Relaxed structures: Cd3HgS4

In Cd3HgS4, one Hg atom in 4 was replaced by Al, Zn or Ga. All runs used one cell of 32 atoms, in which the atoms and the lattice relaxed.

Cd3HgS4 (P-43m), relaxed in MS0 (VASP):
{"group": "P-43m", "cell": {"a": 5.904}, "sites": [["Cd", "3c", 0, 0.5, 0.5], ["Hg", "1a", 0, 0, 0], ["S", "4e", 0.2511, 0.2511, 0.2511]]}

Cd3HgS4 (P-43m), relaxed in LDA (SIESTA):
{"group": "P-43m", "cell": {"a": 5.752}, "sites": [["Cd", "3c", 0, 0.5, 0.5], ["Hg", "1a", 0, 0, 0], ["S", "4e", 0.2515, 0.2515, 0.2515]]}

Al substituting for Hg in Cd3HgS4 (P-43m), 1 in 4, relaxed in r2SCAN (VASP):
{"group": "I-43m", "cell": {"a": 11.763}, "sites": [["Al", "2a", 0, 0, 0], ["Cd", "24g", 0.0018, 0.248, 0.752], ["Hg", "6b", 0, 0, 0.5], ["S", "8c", 0.1123, 0.1123, 0.1123], ["S", "24g", 0.1251, 0.3718, 0.3718]]}

Al substituting for Hg in Cd3HgS4 (P-43m), 1 in 4, relaxed in PBEsol (VASP):
{"group": "I-43m", "cell": {"a": 11.666}, "sites": [["Al", "2a", 0, 0, 0], ["Cd", "24g", 0.002, 0.2481, 0.7519], ["Hg", "6b", 0, 0, 0.5], ["S", "8c", 0.1135, 0.1135, 0.1135], ["S", "24g", 0.1248, 0.3721, 0.3721]]}

Al substituting for Hg in Cd3HgS4 (P-43m), 1 in 4, relaxed in MS0 (VASP):
{"group": "I-43m", "cell": {"a": 11.782}, "sites": [["Al", "2a", 0, 0, 0], ["Cd", "24g", 0.0022, 0.2482, 0.7518], ["Hg", "6b", 0, 0, 0.5], ["S", "8c", 0.1123, 0.1123, 0.1123], ["S", "24g", 0.1247, 0.3722, 0.3722]]}

Al substituting for Hg in Cd3HgS4 (P-43m), 1 in 4, relaxed in LDA (SIESTA):
{"group": "I-43m", "cell": {"a": 11.491}, "sites": [["Al", "2a", 0, 0, 0], ["Cd", "24g", 0.0015, 0.2484, 0.7516], ["Hg", "6b", 0, 0, 0.5], ["S", "8c", 0.1151, 0.1151, 0.1151], ["S", "24g", 0.1249, 0.3726, 0.3726]]}

Zn substituting for Hg in Cd3HgS4 (P-43m), 1 in 4, relaxed in r2SCAN (VASP):
{"group": "I-43m", "cell": {"a": 11.721}, "sites": [["Cd", "24g", 0.0006, 0.2469, 0.2469], ["Hg", "6b", 0, 0, 0.5], ["S", "8c", 0.1163, 0.1163, 0.1163], ["S", "24g", 0.1252, 0.3727, 0.3727], ["Zn", "2a", 0, 0, 0]]}

Zn substituting for Hg in Cd3HgS4 (P-43m), 1 in 4, relaxed in PBEsol (VASP):
{"group": "I-43m", "cell": {"a": 11.623}, "sites": [["Cd", "24g", 0.0005, 0.2469, 0.2469], ["Hg", "6b", 0, 0, 0.5], ["S", "8c", 0.1165, 0.1165, 0.1165], ["S", "24g", 0.1251, 0.3728, 0.3728], ["Zn", "2a", 0, 0, 0]]}

Zn substituting for Hg in Cd3HgS4 (P-43m), 1 in 4, relaxed in MS0 (VASP):
{"group": "I-43m", "cell": {"a": 11.739}, "sites": [["Cd", "24g", 0.0006, 0.2471, 0.2471], ["Hg", "6b", 0, 0, 0.5], ["S", "8c", 0.1166, 0.1166, 0.1166], ["S", "24g", 0.1249, 0.3732, 0.3732], ["Zn", "2a", 0, 0, 0]]}

Zn substituting for Hg in Cd3HgS4 (P-43m), 1 in 4, relaxed in LDA (SIESTA):
{"group": "I-43m", "cell": {"a": 11.442}, "sites": [["Cd", "24g", 0.0004, 0.2469, 0.2469], ["Hg", "6b", 0, 0, 0.5], ["S", "8c", 0.1167, 0.1167, 0.1167], ["S", "24g", 0.1249, 0.3727, 0.3727], ["Zn", "2a", 0, 0, 0]]}

Ga substituting for Hg in Cd3HgS4 (P-43m), 1 in 4, relaxed in r2SCAN (VASP):
{"group": "I-43m", "cell": {"a": 11.771}, "sites": [["Cd", "24g", 0.0018, 0.2483, 0.7517], ["Ga", "2a", 0, 0, 0], ["Hg", "6b", 0, 0, 0.5], ["S", "8c", 0.114, 0.114, 0.114], ["S", "24g", 0.1252, 0.372, 0.372]]}

Ga substituting for Hg in Cd3HgS4 (P-43m), 1 in 4, relaxed in PBEsol (VASP):
{"group": "I-43m", "cell": {"a": 11.671}, "sites": [["Cd", "24g", 0.0019, 0.2483, 0.7517], ["Ga", "2a", 0, 0, 0], ["Hg", "6b", 0, 0, 0.5], ["S", "8c", 0.115, 0.115, 0.115], ["S", "24g", 0.1249, 0.3723, 0.3723]]}

Ga substituting for Hg in Cd3HgS4 (P-43m), 1 in 4, relaxed in MS0 (VASP):
{"group": "I-43m", "cell": {"a": 11.788}, "sites": [["Cd", "24g", 0.0021, 0.2485, 0.7515], ["Ga", "2a", 0, 0, 0], ["Hg", "6b", 0, 0, 0.5], ["S", "8c", 0.1142, 0.1142, 0.1142], ["S", "24g", 0.1248, 0.3724, 0.3724]]}

Ga substituting for Hg in Cd3HgS4 (P-43m), 1 in 4, relaxed in LDA (SIESTA):
{"group": "I-43m", "cell": {"a": 11.497}, "sites": [["Cd", "24g", 0.0013, 0.2488, 0.7512], ["Ga", "2a", 0, 0, 0], ["Hg", "6b", 0, 0, 0.5], ["S", "8c", 0.1169, 0.1169, 0.1169], ["S", "24g", 0.125, 0.3729, 0.3729]]}
